Monoclinic Ge2STeSe2 from first principles

Ge2STeSe2 was modelled from Ge2SSe3 (Cm) by replacing 33.3% of the Se by Te in an ordered pattern.

How was it computed?
Our DFT code relaxed the cell in rVV10, with our DFT code's soft PAW datasets, plane waves to 420 eV, Gaussian smearing of 0.1 eV. That geometry also served for the hybrid HSE06+D3(BJ) (VASP) and the hybrid HISS+SOC (our DFT code).

Computing times, on virtual CPUs of a shared AMD EPYC server
Method | k-points | One run
rVV10 (our DFT code) | 7×7×7 | 1.7 min on 1 CPU
r2SCAN+D3(BJ) (our DFT code) | 7×7×7 | 95 s on 1 CPU
HISS+SOC (our DFT code) | 4×4×4 | 3.6 min on 6 CPUs
HSE06+D3(BJ) (VASP) | 4×4×4 | not given
RPA@r2SCAN (VASP) | n/a | not given
One run is the wall time to compute the 6-atom cell from scratch, at fixed geometry with those k-points, plus any analysis of its bands, orbitals and charges, which differs between methods. The RPA's time for a cell covers about twenty starts of its program, on the primitive cell and several k-meshes, which count as one run.

The formation energy's elemental references include the S8 molecule. HISS is a doubly range-separated hybrid on PBE, with exact exchange only at middle range. The geometry comes from the rVV10 functional, which tends to make lattice constants too large, by up to about 3%.

What does the calculation predict?
Property | Method and value
Band gap (eV) | rVV10 gives 0.21, HSE06+D3(BJ) gives 1.18, HISS+SOC gives 1.28
Formation energy (eV/atom) | rVV10 gives −0.142
Volume per atom (Å³) | rVV10 gives 30.43

BEEF-vdW in the program VASP disagrees on the volume per atom, giving 36.19 Å³.

What is known of its stability?
At 0 K, rVV10 finds almost no stiffness against one strain, though local-orbital rev-vdW-DF2 in the program CP2K finds no imaginary vibration at the zone centre. Its rVV10 energy of mixing from Ge2SSe3 and Ge2STe3 in the Cm structure is +9 meV/atom. The RPA's numerical error is about 5 meV per atom in a crystal with a clear gap and 15 in one without, or at times three times that, so it doesn't resolve smaller differences. In RPA@r2SCAN (VASP), at the rVV10 geometry and so with some strain energy, this crystal's formation energy from the elements is −0.207 eV/atom, and its energy of mixing from Ge2SSe3 and Ge2STe3 in the Cm structure is 4.2 meV/atom.

Where are the atoms?
The crystal is monoclinic (Cm). Its primitive cell in extended XYZ format, in Å:
6
Lattice="-3.1251 2.2763 5.0743 3.1251 2.2763 5.0743 0 3.4592 -5.1202" pbc="T T T"
S 0 1.666 -0.414
Ge -1.563 2.301 5.048
Ge 1.563 2.301 5.048
Te 0 6.01 5.593
Se 0 6.107 1.76
Se 0 2.13 3.195

Ge has 1 S at 2.30, 2 Se at 2.43 and 1 Te at 2.63 Å.